Relaxed structures: Ti3Cu4

Biaxial strain was applied to Ti3Cu4 in the (001) plane. Positive strain is tensile. The atoms and the rest of the lattice relaxed, so that the only stress is the imposed one.

Ti3Cu4 (I4/mmm), -2% biaxial strain in the (001) plane, spin-polarized, relaxed in r2SCAN:
{"group": "I4/mmm", "cell": {"a": 3.052, "c": 20.237}, "sites": [["Cu", "4e", 0, 0, 0.1338], ["Cu", "4e", 0, 0, 0.4288], ["Ti", "2a", 0, 0, 0], ["Ti", "4e", 0, 0, 0.2928]]}

Ti3Cu4 (I4/mmm), -2% biaxial strain in the (001) plane, spin-polarized, relaxed in PBEsol:
{"group": "I4/mmm", "cell": {"a": 3.038, "c": 20.048}, "sites": [["Cu", "4e", 0, 0, 0.134], ["Cu", "4e", 0, 0, 0.4291], ["Ti", "2a", 0, 0, 0], ["Ti", "4e", 0, 0, 0.2927]]}

Ti3Cu4 (I4/mmm), -2% biaxial strain in the (001) plane, spin-polarized, relaxed in HSE06:
{"group": "I4/mmm", "cell": {"a": 3.052, "c": 20.475}, "sites": [["Cu", "4e", 0, 0, 0.1343], ["Cu", "4e", 0, 0, 0.4287], ["Ti", "2a", 0, 0, 0], ["Ti", "4e", 0, 0, 0.2917]]}

Ti3Cu4 (I4/mmm), -1% biaxial strain in the (001) plane, spin-polarized, relaxed in r2SCAN:
{"group": "I4/mmm", "cell": {"a": 3.083, "c": 19.991}, "sites": [["Cu", "4e", 0, 0, 0.134], ["Cu", "4e", 0, 0, 0.4292], ["Ti", "2a", 0, 0, 0], ["Ti", "4e", 0, 0, 0.2929]]}

Ti3Cu4 (I4/mmm), -1% biaxial strain in the (001) plane, spin-polarized, relaxed in PBEsol:
{"group": "I4/mmm", "cell": {"a": 3.069, "c": 19.804}, "sites": [["Cu", "4e", 0, 0, 0.1342], ["Cu", "4e", 0, 0, 0.4294], ["Ti", "2a", 0, 0, 0], ["Ti", "4e", 0, 0, 0.2928]]}

Ti3Cu4 (I4/mmm), -1% biaxial strain in the (001) plane, spin-polarized, relaxed in HSE06:
{"group": "I4/mmm", "cell": {"a": 3.083, "c": 20.245}, "sites": [["Cu", "4e", 0, 0, 0.1344], ["Cu", "4e", 0, 0, 0.4289], ["Ti", "2a", 0, 0, 0], ["Ti", "4e", 0, 0, 0.2918]]}

Ti3Cu4 (I4/mmm), +1% biaxial strain in the (001) plane, spin-polarized, relaxed in r2SCAN:
{"group": "I4/mmm", "cell": {"a": 3.146, "c": 19.588}, "sites": [["Cu", "4e", 0, 0, 0.1345], ["Cu", "4e", 0, 0, 0.4297], ["Ti", "2a", 0, 0, 0], ["Ti", "4e", 0, 0, 0.293]]}

Ti3Cu4 (I4/mmm), +1% biaxial strain in the (001) plane, spin-polarized, relaxed in PBEsol:
{"group": "I4/mmm", "cell": {"a": 3.131, "c": 19.411}, "sites": [["Cu", "4e", 0, 0, 0.1347], ["Cu", "4e", 0, 0, 0.43], ["Ti", "2a", 0, 0, 0], ["Ti", "4e", 0, 0, 0.2929]]}

Ti3Cu4 (I4/mmm), +1% biaxial strain in the (001) plane, spin-polarized, relaxed in HSE06:
{"group": "I4/mmm", "cell": {"a": 3.146, "c": 19.84}, "sites": [["Cu", "4e", 0, 0, 0.1348], ["Cu", "4e", 0, 0, 0.4294], ["Ti", "2a", 0, 0, 0], ["Ti", "4e", 0, 0, 0.292]]}

Ti3Cu4 (I4/mmm), +2% biaxial strain in the (001) plane, spin-polarized, relaxed in r2SCAN:
{"group": "I4/mmm", "cell": {"a": 3.177, "c": 19.422}, "sites": [["Cu", "4e", 0, 0, 0.1348], ["Cu", "4e", 0, 0, 0.43], ["Ti", "2a", 0, 0, 0], ["Ti", "4e", 0, 0, 0.2931]]}

Ti3Cu4 (I4/mmm), +2% biaxial strain in the (001) plane, spin-polarized, relaxed in PBEsol:
{"group": "I4/mmm", "cell": {"a": 3.162, "c": 19.248}, "sites": [["Cu", "4e", 0, 0, 0.135], ["Cu", "4e", 0, 0, 0.4302], ["Ti", "2a", 0, 0, 0], ["Ti", "4e", 0, 0, 0.2929]]}

Ti3Cu4 (I4/mmm), +2% biaxial strain in the (001) plane, spin-polarized, relaxed in HSE06:
{"group": "I4/mmm", "cell": {"a": 3.177, "c": 19.654}, "sites": [["Cu", "4e", 0, 0, 0.1351], ["Cu", "4e", 0, 0, 0.4296], ["Ti", "2a", 0, 0, 0], ["Ti", "4e", 0, 0, 0.2921]]}

Ti3Cu4 (I4/mmm), +2% biaxial strain in the (001) plane, other dimensions held, spin-polarized, relaxed in r2SCAN:
{"group": "I4/mmm", "cell": {"a": 3.177, "c": 19.776}, "sites": [["Cu", "4e", 0, 0, 0.1344], ["Cu", "4e", 0, 0, 0.4299], ["Ti", "2a", 0, 0, 0], ["Ti", "4e", 0, 0, 0.2931]]}

Ti3Cu4 (I4/mmm), +2% biaxial strain in the (001) plane, other dimensions held, spin-polarized, relaxed in PBEsol:
{"group": "I4/mmm", "cell": {"a": 3.162, "c": 19.594}, "sites": [["Cu", "4e", 0, 0, 0.1346], ["Cu", "4e", 0, 0, 0.4301], ["Ti", "2a", 0, 0, 0], ["Ti", "4e", 0, 0, 0.293]]}

Ti3Cu4 (I4/mmm), +2% biaxial strain in the (001) plane, other dimensions held, spin-polarized, relaxed in HSE06:
{"group": "I4/mmm", "cell": {"a": 3.177, "c": 20.038}, "sites": [["Cu", "4e", 0, 0, 0.1349], ["Cu", "4e", 0, 0, 0.4295], ["Ti", "2a", 0, 0, 0], ["Ti", "4e", 0, 0, 0.2919]]}
